Ni3Cu5 (P2/m)

The starting structure is that of Cu (Fm-3m), with 3/8 of the Cu replaced by Ni in one ordered arrangement.

Method
The geometry is from PBE (VASP, 500 eV cutoff) under symmetry constraints. Values from the machine-learned potential SevenNet-0 follow a separate relaxation.

Computing times, on virtual CPUs of a shared server
Method | k-points | One run
PBE (VASP) | 8×14×5 | 4.1 min on 2 CPUs
r2SCAN (VASP) | 8×14×5 | 5.2 min on 8 CPUs
SevenNet-0 | n/a | under 1 s on 1 CPU
One run is the wall time to compute the 8-atom cell from scratch, at fixed geometry with those k-points, plus any analysis of its bands, orbitals and charges, which differs between methods.

The density of states is a broadened average over interpolated bands, and can be 20% or more from the value at the Fermi level itself. The orbitals' densities at the program's own Fermi level add up to more than the PBE density of states. Two such values in three are over 10% too low, and some by half. The properties listed below are for a state with no moment on Ni. The k-mesh alone can make changes of about 3% in the density of states, so its trend here is hardly resolved.

Structure
The crystal is monoclinic (P2/m). Its primitive cell in POSCAR format:
Ni3Cu5
1.0
-0.765 4.3254 0
0 0 2.5291
8.4062 0.002 0
Ni Cu
3 5
Direct
0.7454 0 0.7511
0.2546 0 0.2489
0.5 0 0
0.5 0.5 0.5
0 0.5 0
0.248 0.5 0.7523
0 0 0.5
0.752 0.5 0.2477

Properties
Property | Method and value
Formation energy (eV/atom) | PBE gives 0.028, SevenNet-0 gives 0.028
Volume per atom (Å³) | PBE gives 11.50, SevenNet-0 gives 11.42
Bulk modulus (GPa) | SevenNet-0 gives 158
Density of states at E_F (states/eV per atom) | PBE gives 0.85

It has no band gap in PBE, and the states at the Fermi level are mainly Ni d and Cu d.

Stability
At 0 K, SevenNet-0 finds no imaginary vibration in a supercell of 64 atoms. In PBE it is unstable against its elements.